Mg3Be3Zn2S8 (C2/m)

This crystal was built from Mg3Cd3Zn2S8 (C2/m; itself made from Mg3ZnO4 by substitution) by replacing Cd by Be.

Method
Structure relaxed by r2SCAN in the program VASP. Relaxed separately: PBE (VASP) and the machine-learned potential MACE-MPA-0+D3(BJ).

Computing times, on virtual CPUs of a shared server
Method | k-points | Work | Runs | Total CPU time
r2SCAN (VASP) | 7×4×7 | 5 cells of 16 atoms, relaxed | 61 | 25 h
PBE (VASP) | 7×4×7 | 5 cells of 16 atoms, relaxed | 36 | 5.8 h
MACE-MPA-0+D3(BJ) | n/a | 5 cells of 16 atoms, relaxed, some with phonons | 201 | 1.8 min
This crystal was computed as one of a series. A total includes any relaxation, mostly from another method's geometry, and further runs for band edges, spin states, other properties or references, whose cells and meshes can differ.

An atom moved by 0.9 Å as the cell relaxed, so its bonds may not be those that it was built with. A machine-learned potential finds that this structure, once disturbed, distorts and gains at least 166 meV per atom. The formation energy's elemental references include the S8 molecule.

Structure
Monoclinic, C2/m (No. 12), with a = 24.534 Å, b = 3.450 Å, c = 6.591 Å, β = 100.8°
Mg 4i (0.6268, 0, 0.316), 2c (0, 0, 1/2)
S 4i (0.0501, 0, 0.201), 4i (0.6970, 0, 0.102), 4i (0.4350, 0, 0.255), 4i (0.1745, 0, 0.582)
Zn 4i (0.2627, 0, 0.204)
Be 4i (0.1117, 0, 0.733), 2b (0, 1/2, 0)

Stability
At 0 K, MACE-MPA-0+D3(BJ) finds it unstable, with imaginary vibration at the zone centre (down to 64i cm⁻¹).

Properties
Band gap (eV): r2SCAN gives 1.42, PBE gives 1.07
Formation energy (eV/atom): r2SCAN gives −1.025, PBE gives −0.839, MACE-MPA-0+D3(BJ) gives −0.957
Volume per atom (Å³): r2SCAN gives 17.13, PBE gives 17.51, MACE-MPA-0+D3(BJ) gives 16.37
Harmonic-mean electron mass (m_e): r2SCAN gives 0.614, PBE gives 0.635

In r2SCAN the gap is indirect; the valence edge is mainly S p; the conduction edge is mainly Zn s, Be s and Mg s.